WTiV2O8 (C2/m)

The starting structure is that of VO2 (P4_2/mnm), with 1/4 of the V replaced by W and 1/4 of the V replaced by Ti in one ordered arrangement.

Method
VASP relaxed the cell in PBE, with PBE PAW potentials (O, Ti_sv, V_sv, W_sv), a 520 eV cutoff, Gaussian smearing of 0.1 eV. That geometry also served for LAK (VASP). A copy was also relaxed with the machine-learned potential PET-OMat-S.

Computing times, on virtual CPUs of a shared server
Method | k-points | One run
PBE (VASP) | 7×7×7 | 3.4 min on 12 CPUs
LAK (VASP) | 7×7×7 | 24 min on 8 CPUs
PET-OMat-S | n/a | under 1 s on 1 CPU
One run is the wall time to compute the 12-atom cell from scratch, at fixed geometry with those k-points, plus any analysis of its bands, orbitals and charges, which differs between methods.

The density of states is a broadened average over interpolated bands, and can be 20% or more from the value at the Fermi level itself. PBE often misses the gap of magnetic compounds like this one. The spins were started parallel, and another order may lie lower. The k-mesh alone can make changes of about 3% in the density of states, so its trend here is hardly resolved.

Structure
{"space_group": "C2/m (No. 12)", "abc_angstrom": [9.371, 5.864, 4.678], "angles": [90, 90.87, 90], "sites": [["O", "4i", 0.1511, 0, 0.3032], ["O", "4i", 0.6496, 0, 0.2958], ["O", "8j", 0.401, 0.2445, 0.1993], ["Ti", "2a", 0, 0, 0], ["V", "4f", 0.25, 0.25, 0.5], ["W", "2b", 0, 0.5, 0]]}

Properties
Formation energy (eV/atom): PBE gives −2.430
Spin moment per atom (μB): PBE gives 0.31, LAK gives 0.33
Volume per atom (Å³): PBE gives 10.71, PET-OMat-S gives 11.15
Bulk modulus (GPa): PET-OMat-S gives 196
Density of states within 0.4 eV of E_F (states/eV per atom): PBE gives 0.52, LAK gives 0.36

It has no band gap in PBE, and the states at the Fermi level are mainly V d.

Stability
At 0 K, PET-OMat-S finds no imaginary vibration in a supercell of 24 atoms.